Crystal record: Lu3NbO7 (Cmcm)

This crystal was built from La3NbO7 (Cmcm) by replacing La by Lu.

Method
We optimised the atoms and lattice with plane-wave PBE in VASP, keeping the symmetry. We then ran the hybrid HSE06@PBE (GPAW) on the result. For comparison we relaxed it with the machine-learned potential MACE-MPA-0+D3(BJ).

Computing times, on virtual CPUs of a shared server
Method | k-points | One run
PBE (VASP) | 4×4×3 | not given
revTPSS (VASP) | 4×4×3 | not given
HSE06@PBE (GPAW) | 2×2×2 | 6.2 min on 8 CPUs
MACE-MPA-0+D3(BJ) | n/a | under 1 s on 1 CPU
One run is the wall time to compute the 22-atom cell from scratch, at fixed geometry with those k-points, plus any analysis of its bands, orbitals and charges, which differs between methods.

A machine-learned potential finds that this structure, once disturbed, distorts and gains at least 12 meV per atom. PBE (VASP): With the Lu_3 pseudopotential, Lu's bonds to O and F come out up to about 1% shorter than in all-electron runs with the same functional, and volumes up to 4% smaller.

Structure
{"space_group": "Cmcm (No. 63)", "abc_angstrom": [10.368, 7.23, 7.363], "angles": [90, 90, 90], "sites": [["O", "4c", 0, 0.4123, 0.25], ["O", "8g", 0.1334, 0.0208, 0.25], ["O", "16h", 0.369, 0.1956, 0.0375], ["Nb", "4b", 0, 0.5, 0], ["Lu", "8g", 0.2305, 0.2841, 0.25], ["Lu", "4a", 0, 0, 0]]}

Properties
Method | Band gap (eV) | Formation energy (eV/atom) | Volume per atom (Å³) | Bulk modulus (GPa)
PBE | 2.83 | −3.378 | 12.54 | n/a
HSE06@PBE | 4.83 | n/a | n/a | n/a
MACE-MPA-0+D3(BJ) | n/a | −3.545 | 12.48 | 165

In PBE the gap is indirect; the valence edge is mainly O p; the conduction edge is mainly Nb d.

Stability
At 0 K, MACE-MPA-0+D3(BJ) finds it unstable, with imaginary vibration at the zone centre (down to 95i cm⁻¹).